Relaxed structures: BN

Shear strain was applied to BN between [1-100] and [11-20]. The strain is the decrease of the right angle between them, in hundredths of a radian. Only the atoms relaxed in the strained cells.

BN (P63/mmc), +1.8% shear strain between [1-100] and [11-20], relaxed in rev-vdW-DF2 (Quantum ESPRESSO):
{"group": "P2_1/m", "cell": {"a": 2.492, "b": 6.585, "c": 2.512, "beta": 119.22}, "sites": [["B", "2e", 0.0001, 0.75, 0.9966], ["N", "2e", 0.3333, 0.25, 0.668]]}

BN (P63/mmc), +3.6% shear strain between [1-100] and [11-20], relaxed in rev-vdW-DF2 (Quantum ESPRESSO):
{"group": "P2_1/m", "cell": {"a": 2.473, "b": 6.585, "c": 2.512, "beta": 118.44}, "sites": [["B", "2e", 0.0006, 0.75, 0.9906], ["N", "2e", 0.333, 0.25, 0.672]]}

BN (P63/mmc), +5.4% shear strain between [1-100] and [11-20], relaxed in rev-vdW-DF2 (Quantum ESPRESSO):
{"group": "P2_1/m", "cell": {"a": 2.453, "b": 6.585, "c": 2.513, "beta": 117.66}, "sites": [["B", "2e", 0.0041, 0.75, 0.9743], ["N", "2e", 0.3299, 0.25, 0.6863]]}
